Al3NPAs (Cm)

Al3NPAs was built from B3NPAs (Cm; itself made from BP by substitution) by replacing B by Al.

How was it computed?
We optimised the atoms and lattice with plane-wave PBEsol in VASP, keeping the symmetry. For comparison we relaxed it with the machine-learned potential MACE-MPA-0.

Computing times, on virtual CPUs of a shared server
Method | k-points | Work | Runs | Total CPU time
PBEsol (VASP) | 9×6×9 or 10×6×10 | 4 cells of 12 atoms, relaxed | 28 | 5.4 h
MACE-MPA-0 | n/a | 4 cells of 12 atoms, relaxed, some with phonons and elastic constants | 461 | 4.7 min
This crystal was computed as one of a series. A total includes any relaxation, mostly from another method's geometry, and further runs for band edges, spin states, other properties or references, whose cells and meshes can differ.

The formation energy's elemental references include orthorhombic P. The density of states is a broadened average over interpolated bands, and can be 20% or more from the value at the Fermi level itself.

Where are the atoms?
The crystal is monoclinic, Cm (No. 8), with a = 18.993 Å, b = 3.620 Å, c = 6.381 Å, β = 109.0°. Its sites are Al 2a (0.9926, 0, 0.952), 2a (0.6448, 0, 0.975), 2a (0.8422, 0, 0.547), 2a (0.3480, 0, 0.978), 2a (0.5038, 0, 0.552), 2a (0.1665, 0, 0.514); N 2a (0.8824, 0, 0.870), 2a (0.5342, 0, 0.870); P 2a (0.3779, 0, 0.379), 2a (0.2100, 0, 0.890); As 2a (0.0364, 0, 0.359), 2a (0.7113, 0, 0.365).

What is known of its stability?
At 0 K, MACE-MPA-0 finds no imaginary vibration in a supercell of 48 atoms.

What does the calculation predict?
Property | Method and value
Formation energy (eV/atom) | PBEsol gives −0.535, MACE-MPA-0 gives −0.613
Volume per atom (Å³) | PBEsol gives 17.29, MACE-MPA-0 gives 17.41
Bulk modulus (GPa) | MACE-MPA-0 gives 94
Density of states within 0.4 eV of E_F (states/eV per atom) | PBEsol gives 0.10

It has no band gap in PBEsol.